Hexagonal TiMnFe4 from first principles

This crystal was built from NbMnFe4 (P-6m2; itself made from Fe2W by substitution) by replacing Nb by Ti.

Method
Structure relaxed by PBE in the program VASP. Relaxed separately: the machine-learned potential MACE-MPA-0.

Computing times, on virtual CPUs of a shared server
Method | k-points | One run
PBE (VASP) | 8×8×5 | 2.4 min on 16 CPUs
MACE-MPA-0 | n/a | 1.2 s on 1 CPU
One run is the wall time to compute the 12-atom cell from scratch, at fixed geometry with those k-points, plus any analysis of its bands, orbitals and charges, which differs between methods.

The formation energy's elemental references include antiferromagnetic fcc Mn. The spins were started parallel, and another order may lie lower.

Structure
The crystal is hexagonal (P-6m2). Its primitive cell in fractional coordinates:
a, b, c = 4.715, 4.715, 7.729 Å; α, β, γ = 90°, 90°, 120°
Mn 0.3333 0.6667 0.1865
Mn 0.3333 0.6667 0.8135
Fe 0.6667 0.3333 0.7485
Fe 0.6667 0.3333 0.2515
Fe 0.8354 0.1646 0
Fe 0.0073 0.5036 0.5
Fe 0.4964 0.9927 0.5
Fe 0.8354 0.6709 0
Fe 0.3291 0.1646 0
Fe 0.4964 0.5036 0.5
Ti 0 0 0.6949
Ti 0 0 0.3051

Properties
Property | Method and value
Formation energy (eV/atom) | MACE-MPA-0 gives −0.113
Volume per atom (Å³) | MACE-MPA-0 gives 12.22
Bulk modulus (GPa) | MACE-MPA-0 gives 118

LDA in the program GPAW has no result, as it didn't converge within the allowed steps.

Stability
At 0 K, MACE-MPA-0 finds no imaginary vibration in a supercell of 48 atoms.